Relaxed structures: HfTi3O8

In HfTi3O8, every Ti atom was replaced by Ge, Zr or Sn. Each began in the structure of HfTi3O8, and the atoms and the lattice relaxed within its symmetry.

HfTi3O8 (P2/m), relaxed in r2SCAN (our DFT code):
{"group": "P2/m", "cell": {"a": 4.648, "b": 3.032, "c": 9.305, "beta": 90.15}, "sites": [["Hf", "1b", 0, 0.5, 0], ["O", "2m", 0.1922, 0, 0.596], ["O", "2m", 0.2093, 0, 0.1047], ["O", "2n", 0.3048, 0.5, 0.3535], ["O", "2n", 0.3116, 0.5, 0.8374], ["Ti", "1f", 0, 0.5, 0.5], ["Ti", "2m", 0.4995, 0, 0.7416]]}

HfTi3O8 (P2/m), relaxed in GAM (VASP):
{"group": "P2/m", "cell": {"a": 4.704, "b": 3.05, "c": 9.412, "beta": 90.18}, "sites": [["Hf", "1b", 0, 0.5, 0], ["O", "2m", 0.1918, 0, 0.5957], ["O", "2m", 0.2061, 0, 0.1033], ["O", "2n", 0.3056, 0.5, 0.3524], ["O", "2n", 0.312, 0.5, 0.8383], ["Ti", "1f", 0, 0.5, 0.5], ["Ti", "2m", 0.4995, 0, 0.7426]]}

HfTi3O8 (P2/m), relaxed in r2SCAN+D3(BJ) (our DFT code):
{"group": "P2/m", "cell": {"a": 4.634, "b": 3.027, "c": 9.28, "beta": 90.14}, "sites": [["Hf", "1b", 0, 0.5, 0], ["O", "2m", 0.1923, 0, 0.596], ["O", "2m", 0.2098, 0, 0.1047], ["O", "2n", 0.3046, 0.5, 0.3536], ["O", "2n", 0.3112, 0.5, 0.8374], ["Ti", "1f", 0, 0.5, 0.5], ["Ti", "2m", 0.4994, 0, 0.7416]]}

HfGe3O8 (P2/m), relaxed in r2SCAN (our DFT code):
{"group": "P2/m", "cell": {"a": 4.511, "b": 2.963, "c": 9.07, "beta": 90.33}, "sites": [["Ge", "1f", 0, 0.5, 0.5], ["Ge", "2m", 0.4998, 0, 0.2638], ["Hf", "1b", 0, 0.5, 0], ["O", "2m", 0.1895, 0, 0.5946], ["O", "2m", 0.2162, 0, 0.1096], ["O", "2n", 0.3058, 0.5, 0.3574], ["O", "2n", 0.3138, 0.5, 0.8303]]}

HfGe3O8 (P2/m), relaxed in PBEsol (our DFT code):
{"group": "P2/m", "cell": {"a": 4.526, "b": 2.971, "c": 9.088, "beta": 90.29}, "sites": [["Ge", "1f", 0, 0.5, 0.5], ["Ge", "2m", 0.4998, 0, 0.2633], ["Hf", "1b", 0, 0.5, 0], ["O", "2m", 0.1883, 0, 0.595], ["O", "2m", 0.215, 0, 0.1087], ["O", "2n", 0.307, 0.5, 0.3572], ["O", "2n", 0.3133, 0.5, 0.8311]]}

HfGe3O8 (P2/m), relaxed in GAM (VASP):
{"group": "P2/m", "cell": {"a": 4.587, "b": 3.001, "c": 9.199, "beta": 90.36}, "sites": [["Ge", "1f", 0, 0.5, 0.5], ["Ge", "2m", 0.5, 0, 0.738], ["Hf", "1b", 0, 0.5, 0], ["O", "2m", 0.1881, 0, 0.5946], ["O", "2m", 0.2117, 0, 0.1068], ["O", "2n", 0.3075, 0.5, 0.3556], ["O", "2n", 0.3142, 0.5, 0.8323]]}

HfGe3O8 (P2/m), relaxed in r2SCAN+D3(BJ) (our DFT code):
{"group": "P2/m", "cell": {"a": 4.499, "b": 2.959, "c": 9.048, "beta": 90.33}, "sites": [["Ge", "1f", 0, 0.5, 0.5], ["Ge", "2m", 0.4999, 0, 0.2639], ["Hf", "1b", 0, 0.5, 0], ["O", "2m", 0.1896, 0, 0.5947], ["O", "2m", 0.2166, 0, 0.1097], ["O", "2n", 0.3057, 0.5, 0.3575], ["O", "2n", 0.3134, 0.5, 0.8302]]}

HfZr3O8 (P2/m), relaxed in PBEsol (our DFT code):
{"group": "P2/m", "cell": {"a": 4.846, "b": 3.232, "c": 9.693, "beta": 90.06}, "sites": [["Hf", "1b", 0, 0.5, 0], ["O", "2m", 0.1936, 0, 0.9033], ["O", "2m", 0.1945, 0, 0.4027], ["O", "2n", 0.3042, 0.5, 0.1517], ["O", "2n", 0.306, 0.5, 0.6534], ["Zr", "1f", 0, 0.5, 0.5], ["Zr", "2m", 0.4999, 0, 0.2492]]}

HfZr3O8 (P2/m), relaxed in GAM (VASP):
{"group": "P2/m", "cell": {"a": 4.902, "b": 3.257, "c": 9.808, "beta": 90.07}, "sites": [["Hf", "1b", 0, 0.5, 0], ["O", "2m", 0.1924, 0, 0.9042], ["O", "2m", 0.1947, 0, 0.4027], ["O", "2n", 0.3033, 0.5, 0.151], ["O", "2n", 0.3062, 0.5, 0.6542], ["Zr", "1f", 0, 0.5, 0.5], ["Zr", "2m", 0.4998, 0, 0.7516]]}

HfZr3O8 (P2/m), relaxed in r2SCAN+D3(BJ) (our DFT code):
{"group": "P2/m", "cell": {"a": 4.848, "b": 3.244, "c": 9.697, "beta": 90.06}, "sites": [["Hf", "1b", 0, 0.5, 0], ["O", "2m", 0.1933, 0, 0.9035], ["O", "2m", 0.1946, 0, 0.4026], ["O", "2n", 0.3039, 0.5, 0.1515], ["O", "2n", 0.306, 0.5, 0.6535], ["Zr", "1f", 0, 0.5, 0.5], ["Zr", "2m", 0.4999, 0, 0.249]]}

HfSn3O8 (P2/m), relaxed in r2SCAN (our DFT code):
{"group": "P2/m", "cell": {"a": 4.786, "b": 3.202, "c": 9.569, "beta": 90.21}, "sites": [["Hf", "1b", 0, 0.5, 0], ["O", "2m", 0.1928, 0, 0.5973], ["O", "2m", 0.1965, 0, 0.0979], ["O", "2n", 0.3054, 0.5, 0.3491], ["O", "2n", 0.307, 0.5, 0.845], ["Sn", "1f", 0, 0.5, 0.5], ["Sn", "2m", 0.4986, 0, 0.2522]]}

HfSn3O8 (P2/m), relaxed in GAM (VASP):
{"group": "P2/m", "cell": {"a": 4.854, "b": 3.236, "c": 9.707, "beta": 90.19}, "sites": [["Hf", "1b", 0, 0.5, 0], ["O", "2m", 0.1928, 0, 0.5972], ["O", "2m", 0.1935, 0, 0.096], ["O", "2n", 0.3057, 0.5, 0.3474], ["O", "2n", 0.3057, 0.5, 0.8466], ["Sn", "1f", 0, 0.5, 0.5], ["Sn", "2m", 0.4985, 0, 0.2505]]}

HfSn3O8 (P2/m), relaxed in r2SCAN+D3(BJ) (our DFT code):
{"group": "P2/m", "cell": {"a": 4.773, "b": 3.197, "c": 9.544, "beta": 90.21}, "sites": [["Hf", "1b", 0, 0.5, 0], ["O", "2m", 0.1929, 0, 0.5973], ["O", "2m", 0.1967, 0, 0.098], ["O", "2n", 0.3054, 0.5, 0.3492], ["O", "2n", 0.3069, 0.5, 0.8449], ["Sn", "1f", 0, 0.5, 0.5], ["Sn", "2m", 0.4987, 0, 0.2522]]}

HfGe3O8 (P2/m), held on the lattice of HfTi3O8, relaxed in r2SCAN (our DFT code):
{"group": "P2/m", "cell": {"a": 4.647, "b": 3.032, "c": 9.306, "beta": 90.15}, "sites": [["Ge", "1f", 0, 0.5, 0.5], ["Ge", "2m", 0.4984, 0, 0.2629], ["Hf", "1b", 0, 0.5, 0], ["O", "2m", 0.1882, 0, 0.5936], ["O", "2m", 0.2104, 0, 0.1077], ["O", "2n", 0.3068, 0.5, 0.3557], ["O", "2n", 0.3184, 0.5, 0.8306]]}

HfGe3O8 (P2/m), held on the lattice of HfTi3O8, relaxed in PBEsol (our DFT code):
{"group": "P2/m", "cell": {"a": 4.641, "b": 3.019, "c": 9.292, "beta": 90.11}, "sites": [["Ge", "1f", 0, 0.5, 0.5], ["Ge", "2m", 0.4989, 0, 0.2624], ["Hf", "1b", 0, 0.5, 0], ["O", "2m", 0.1873, 0, 0.5941], ["O", "2m", 0.2107, 0, 0.1071], ["O", "2n", 0.3081, 0.5, 0.3555], ["O", "2n", 0.3163, 0.5, 0.8314]]}

HfGe3O8 (P2/m), held on the lattice of HfTi3O8, relaxed in GAM (VASP):
{"group": "P2/m", "cell": {"a": 4.705, "b": 3.05, "c": 9.411, "beta": 90.18}, "sites": [["Ge", "1f", 0, 0.5, 0.5], ["Ge", "2m", 0.4989, 0, 0.2608], ["Hf", "1b", 0, 0.5, 0], ["O", "2m", 0.1862, 0, 0.5936], ["O", "2m", 0.2069, 0, 0.1046], ["O", "2n", 0.3095, 0.5, 0.3537], ["O", "2n", 0.317, 0.5, 0.8327]]}

HfGe3O8 (P2/m), held on the lattice of HfTi3O8, relaxed in r2SCAN+D3(BJ) (our DFT code):
{"group": "P2/m", "cell": {"a": 4.634, "b": 3.027, "c": 9.28, "beta": 90.14}, "sites": [["Ge", "1f", 0, 0.5, 0.5], ["Ge", "2m", 0.4985, 0, 0.263], ["Hf", "1b", 0, 0.5, 0], ["O", "2m", 0.1885, 0, 0.5937], ["O", "2m", 0.2109, 0, 0.108], ["O", "2n", 0.3066, 0.5, 0.3559], ["O", "2n", 0.3181, 0.5, 0.8306]]}
